Relaxed structures: SiGe5N8

One point defect at a time was put into SiGe5N8: N vacancy (site 2 of 8); N vacancy (site 6 of 8); Si-on-Ge antisite (site 1 of 5). The perfect cell has 28 atoms. Its lattice was held, and the atoms relaxed.

A neutral N vacancy (site 2 of 8) in SiGe5N8 (Pm), 28-atom cell, spin-polarized, relaxed in PBEsol (Quantum ESPRESSO):
27
Lattice="0 0 6.1086 7.9733 -0.0034 0 3.9837 6.9249 0" pbc="T T T"
Ge 5.507 1.322 0.764
Ge 2.257 1.725 0.764
N 7.053 2.363 0.764
Ge 4.224 3.794 0.764
N 10.573 4.79 0.764
N 6.475 6.774 0.764
N 5.482 0.24 2.267
N 1.327 2.119 2.32
Si 7.738 2.875 2.304
N 5.089 4.501 2.258
N 7.969 4.594 2.293
Ge 9.664 5.31 2.27
Ge 6.504 5.705 2.267
Ge 5.479 1.224 3.818
Ge 2.234 1.597 3.818
N 3.953 2.276 3.818
N 6.937 2.388 3.818
Ge 4.229 4.098 3.818
N 10.541 4.876 3.818
N 6.401 6.686 3.818
N 1.327 2.119 5.316
Si 7.738 2.875 5.332
N 7.969 4.594 5.343
N 5.482 0.24 5.369
N 5.089 4.501 5.377
Ge 9.664 5.31 5.365
Ge 6.504 5.705 5.368

A neutral N vacancy (site 6 of 8) in SiGe5N8 (Pm), 28-atom cell, spin-polarized, relaxed in PBEsol (Quantum ESPRESSO):
27
Lattice="0 0 6.1086 7.9733 -0.0034 0 3.9837 6.9249 0" pbc="T T T"
Ge 5.426 1.14 0.747
N 3.983 2.248 0.724
Ge 4.334 4.009 0.738
N 6.873 2.37 0.764
N 10.638 4.787 0.789
N 6.48 6.783 0.755
Ge 2.143 1.743 0.897
N 5.457 0.13 2.291
Si 6.983 3.218 2.291
N 5.422 4.34 2.291
N 7.996 4.59 2.291
Ge 9.71 5.228 2.291
Ge 6.671 5.884 2.291
Ge 2.143 1.743 3.684
Ge 5.426 1.14 3.834
N 6.873 2.37 3.818
Ge 4.334 4.009 3.843
N 10.638 4.787 3.793
N 6.48 6.783 3.827
N 3.983 2.248 3.858
N 5.546 0.115 5.345
N 1.327 2.127 5.345
Si 7.733 2.833 5.345
N 5.147 4.631 5.345
N 7.999 4.562 5.345
Ge 9.725 5.204 5.345
Ge 6.592 5.777 5.345

A neutral Si-on-Ge antisite (site 1 of 5) in SiGe5N8 (Pm), 28-atom cell, relaxed in PBEsol (Quantum ESPRESSO):
28
Lattice="0 0 6.1086 7.9733 -0.0034 0 3.9837 6.9249 0" pbc="T T T"
Ge 5.462 1.205 0.765
Ge 2.267 1.617 0.778
N 3.983 2.303 0.771
N 6.933 2.365 0.762
Ge 4.251 4.117 0.775
N 10.507 4.78 0.776
N 6.536 6.695 0.832
N 5.514 0.192 2.291
N 1.332 2.131 2.291
Si 7.707 2.857 2.291
N 7.886 4.601 2.291
N 5.122 4.694 2.291
Ge 9.608 5.276 2.291
Si 6.541 5.717 2.291
N 6.536 6.695 3.75
Ge 5.462 1.205 3.816
Ge 2.267 1.617 3.803
N 3.983 2.303 3.81
N 6.933 2.365 3.82
Ge 4.251 4.117 3.806
N 10.507 4.78 3.806
N 5.473 0.186 5.345
N 1.338 2.051 5.345
Si 7.732 2.819 5.345
N 7.975 4.542 5.345
N 5.066 4.671 5.345
Ge 9.657 5.272 5.345
Ge 6.569 5.729 5.345
